Relaxed structures: GeSn2N4

In GeSn2N4, every Ge atom was replaced by C, Zr or Hf. Each began in the structure of GeSn2N4, and the atoms and the lattice relaxed within its symmetry.

HfSn2N4 (Pm), held on the lattice of GeSn2N4, relaxed in PBEsol:
{"group": "Pm", "cell": {"a": 8.458, "b": 3.306, "c": 8.484, "beta": 118.8}, "sites": [["Hf", "1a", 0.1252, 0, 0.7703], ["Hf", "1a", 0.5351, 0, 0.8451], ["N", "1a", 0.0113, 0, 0.2264], ["N", "1a", 0.2708, 0, 0.6413], ["N", "1a", 0.3566, 0, 0.0079], ["N", "1a", 0.6311, 0, 0.6679], ["N", "1b", 0.3872, 0.5, 0.3566], ["N", "1b", 0.6397, 0.5, 0.9948], ["N", "1b", 0.7217, 0.5, 0.3555], ["N", "1b", 0.9853, 0.5, 0.7419], ["Sn", "1a", 0.2834, 0, 0.4112], ["Sn", "1b", 0.4643, 0.5, 0.1582], ["Sn", "1b", 0.7112, 0.5, 0.5893], ["Sn", "1b", 0.8773, 0.5, 0.2335]]}
